Relaxed structures: Al3GaO6

In Al3GaO6, one Al atom in 12 (site 3 of 3) was replaced by Si, Ge or Cd. All runs used one cell of 40 atoms, in which the atoms and the lattice relaxed.

Si substituting for Al (site 3 of 3) in Al3GaO6 (Cm), 1 in 12, relaxed in r2SCAN:
40
Lattice="4.6971 1.4764 5.5296 -6.0332 4.4327 -0.0269 -1.336 -5.9114 5.5053" pbc="T T T"
Al -1.321 0.003 1.147
O -0.403 -1.482 1.449
O -0.41 1.493 1.452
Al -4.569 2.932 1.698
O -2.709 -0.008 2.294
O -2.712 2.974 2.313
O -4.756 1.484 3.055
O 1.242 -0.005 3.218
Ga -2.853 -1.47 3.734
Ga -2.85 1.467 3.745
Ga -2.765 4.432 3.772
O -0.8 -1.378 4.143
O -6.89 0.017 4.079
O -0.79 1.377 4.143
Al 0.056 -2.941 4.393
Si 0.063 -0.003 4.403
Al 0.074 2.938 4.389
O -3.131 -2.946 4.938
O -3.18 -0.006 4.944
O -3.096 2.944 4.944
O 2.921 1.478 4.979
O 0.426 -0.005 6.01
O 0.409 -2.942 6.106
O -5.662 -1.474 6.118
O 0.408 2.941 6.106
Al -2.68 -2.948 6.642
Al -2.692 -0.008 6.639
Al -2.66 2.947 6.645
O -1.735 -1.472 6.906
O -1.736 1.459 6.908
Al 0.129 -4.402 7.234
Al 0.118 1.49 7.244
Al 0.123 -1.499 7.255
O 2 -1.471 7.829
O -4.05 -0.021 7.821
O -0.061 -0.003 8.548
O -0.038 -2.963 8.59
Ga 1.903 -2.959 9.285
O -2.175 -1.496 9.611
Al -1.287 0.003 9.901

Si substituting for Al (site 3 of 3) in Al3GaO6 (Cm), 1 in 12, relaxed in PBE:
40
Lattice="4.7654 1.4927 5.5923 -6.1125 4.4827 -0.0347 -1.3469 -5.9782 5.5608" pbc="T T T"
Al -1.331 0.003 1.16
O -0.41 -1.5 1.465
O -0.417 1.51 1.467
Al -4.632 2.965 1.707
O -2.745 -0.007 2.307
O -2.748 3.008 2.325
O -4.818 1.501 3.079
O 1.261 -0.006 3.253
Ga -2.89 -1.486 3.769
Ga -2.886 1.482 3.78
Ga -2.791 4.481 3.809
O -6.966 0.018 4.114
O -0.796 -1.393 4.188
O -0.786 1.391 4.188
Al 0.061 -2.972 4.44
Al 0.081 2.968 4.435
Si 0.071 -0.003 4.45
O -3.163 -2.978 4.989
O -3.216 -0.006 4.995
O 2.972 1.495 5.038
O -3.126 2.975 4.994
O 0.437 -0.006 6.073
O 0.416 -2.976 6.171
O -5.737 -1.491 6.175
O 0.414 2.975 6.17
Al -2.702 -2.981 6.709
Al -2.714 -0.008 6.705
Al -2.682 2.979 6.712
O -1.753 -1.488 6.977
O -1.754 1.474 6.978
Al 0.135 -4.451 7.307
Al 0.129 -1.518 7.328
Al 0.124 1.507 7.315
O 2.032 -1.489 7.905
O -4.096 -0.021 7.889
O -0.055 -0.003 8.634
O -0.031 -2.998 8.677
Ga 1.944 -2.992 9.385
O -2.182 -1.515 9.709
Al -1.295 0.003 10.002

Ge substituting for Al (site 3 of 3) in Al3GaO6 (Cm), 1 in 12, spin-polarized, relaxed in r2SCAN:
40
Lattice="4.5885 1.4754 5.5409 -5.9814 4.4234 0.0492 -1.3939 -5.8983 5.5895" pbc="T T T"
Al -1.364 -0.001 1.167
O -0.418 1.463 1.42
Al -4.534 2.959 1.732
O -2.7 0.001 2.393
O -2.673 2.908 2.376
O 1.333 0 2.912
O -4.74 1.476 3.179
Ga -2.857 -1.464 3.848
Ga -2.831 1.469 3.826
Ga -2.824 4.419 3.798
O -0.922 -1.449 4.173
O -6.897 0.019 4.215
O -0.904 1.445 4.171
Al 0.013 -2.935 4.457
Ge 0.162 -0.006 4.53
Al 0.018 2.937 4.454
O -3.166 -2.957 5.035
O -3.167 0.015 5.046
O 2.816 1.466 4.978
O -3.171 2.951 5.023
O 0.332 -2.933 6.194
O -5.597 -1.481 6.169
O 0.333 2.937 6.19
O 0.197 0.004 6.372
Al -2.748 -2.967 6.747
Al -2.727 0.007 6.753
Al -2.778 2.963 6.752
O 4.154 0.001 6.967
O -1.848 -1.492 7.053
O -1.849 1.505 7.053
Al 0.065 -4.44 7.272
Al 0 -1.507 7.41
Al -0.004 1.515 7.405
O 1.883 -1.459 7.937
O -4.06 0.025 7.965
O -0.144 -2.95 8.72
O -0.155 0.006 8.77
Ga 1.769 -2.949 9.367
O -2.313 -1.496 9.746
Al -1.421 -0.001 10.019

Ge substituting for Al (site 3 of 3) in Al3GaO6 (Cm), 1 in 12, spin-polarized, relaxed in PBE:
40
Lattice="4.6614 1.493 5.6025 -6.0614 4.4789 0.0366 -1.4006 -5.9727 5.6398" pbc="T T T"
Al -1.375 -0.001 1.175
O -0.422 1.479 1.437
Al -4.592 2.998 1.737
O -2.733 0.004 2.404
O -2.706 2.95 2.383
O 1.362 -0.005 2.954
O -4.8 1.492 3.199
Ga -2.842 4.474 3.831
Ga -2.891 -1.486 3.882
Ga -2.87 1.491 3.861
O -0.93 -1.485 4.21
O -6.974 0.012 4.239
O -0.918 1.487 4.211
Al 0.015 -2.98 4.5
Al 0.027 2.981 4.498
Ge 0.153 -0.003 4.562
O 2.856 1.482 5.035
O -3.198 -2.998 5.084
O -3.199 0.013 5.092
O -3.221 2.996 5.072
O -5.672 -1.498 6.22
O 0.34 -2.976 6.252
O 0.344 2.978 6.251
O 0.247 0.002 6.426
Al -2.757 -3.004 6.809
Al -2.741 0.006 6.813
Al -2.79 2.998 6.811
O 4.222 0.001 7.043
O -1.851 -1.507 7.112
O -1.853 1.52 7.107
Al 0.079 -4.495 7.338
Al 0.021 -1.53 7.473
Al 0.017 1.535 7.468
O 1.925 -1.488 8.008
O -4.099 0.024 8.023
O -0.13 -2.987 8.8
O -0.138 0.003 8.847
Ga 1.814 -2.988 9.462
O -2.314 -1.511 9.836
Al -1.418 -0.002 10.113

Cd substituting for Al (site 3 of 3) in Al3GaO6 (Cm), 1 in 12, spin-polarized, relaxed in r2SCAN:
40
Lattice="4.5837 1.4891 5.5524 -5.9797 4.4717 0.051 -1.3972 -5.9653 5.608" pbc="T T T"
Al -1.368 -0.007 1.165
O -0.41 1.461 1.41
Al -4.507 3.021 1.713
O -2.697 -0.005 2.393
O -2.676 2.962 2.364
O 1.399 0.004 2.881
O -4.729 1.468 3.221
Ga -2.801 4.466 3.804
Ga -2.87 -1.507 3.894
Ga -2.857 1.521 3.875
O -1.036 -1.698 4.123
O -1.027 1.703 4.14
O -6.917 -0.034 4.224
Al -0.017 -3.036 4.473
Cd 0.138 -0.004 4.481
Al 0.012 3.029 4.478
O 2.763 1.459 4.987
O -3.219 -3.031 5.075
O -3.129 0.017 5.067
O -3.271 3.037 5.059
O 0.319 -2.994 6.211
O -5.577 -1.487 6.174
O 0.334 2.986 6.219
O 0.326 0.002 6.487
Al -2.731 -3.011 6.775
Al -2.717 0.011 6.779
Al -2.767 3 6.771
O 4.166 0.007 6.965
O -1.823 -1.501 7.055
O -1.82 1.517 7.051
Al 0.077 -4.505 7.281
Al 0.013 -1.57 7.446
Al 0.017 1.565 7.455
O 1.866 -1.515 7.932
O -4.049 0.035 7.984
O -0.15 -2.981 8.754
O -0.141 0.002 8.826
Ga 1.746 -3 9.413
O -2.319 -1.473 9.777
Al -1.416 -0.003 10.047

Cd substituting for Al (site 3 of 3) in Al3GaO6 (Cm), 1 in 12, spin-polarized, relaxed in PBE:
40
Lattice="4.6816 1.5052 5.6166 -6.076 4.5248 0.0244 -1.3969 -6.0394 5.6506" pbc="T T T"
Al -1.373 -0.003 1.177
O -0.418 -1.498 1.443
O -0.403 1.481 1.439
Al -4.568 3.059 1.716
O -2.729 0.011 2.4
O -2.719 2.998 2.353
O 1.445 0.006 2.931
O -4.792 1.48 3.224
Ga -2.84 4.52 3.839
Ga -2.918 -1.533 3.916
Ga -2.897 1.538 3.888
O -1.058 -1.752 4.122
O -1.041 1.746 4.135
O -7.008 -0.043 4.228
Al -0.01 -3.085 4.499
Cd 0.084 -0.01 4.503
Al 0.019 3.073 4.497
O -3.24 -3.073 5.123
O -3.137 0.014 5.104
O 2.858 1.487 5.052
O -3.276 3.064 5.102
O -5.663 -1.508 6.207
O 0.336 -3.035 6.253
O 0.349 3.024 6.258
O 0.349 -0.003 6.535
Al -2.731 -3.048 6.835
Al -2.706 0.008 6.83
Al -2.767 3.031 6.828
O -1.816 -1.525 7.111
O -1.809 1.534 7.108
Al 0.117 -4.558 7.355
Al 0.061 -1.573 7.487
Al 0.067 1.56 7.496
O 1.93 -1.553 8.002
O -4.08 0.035 8.015
O -0.111 -3.016 8.824
O -0.103 -0.004 8.916
Ga 1.82 -3.039 9.493
O -2.318 -1.49 9.844
Al -1.41 -0.009 10.128
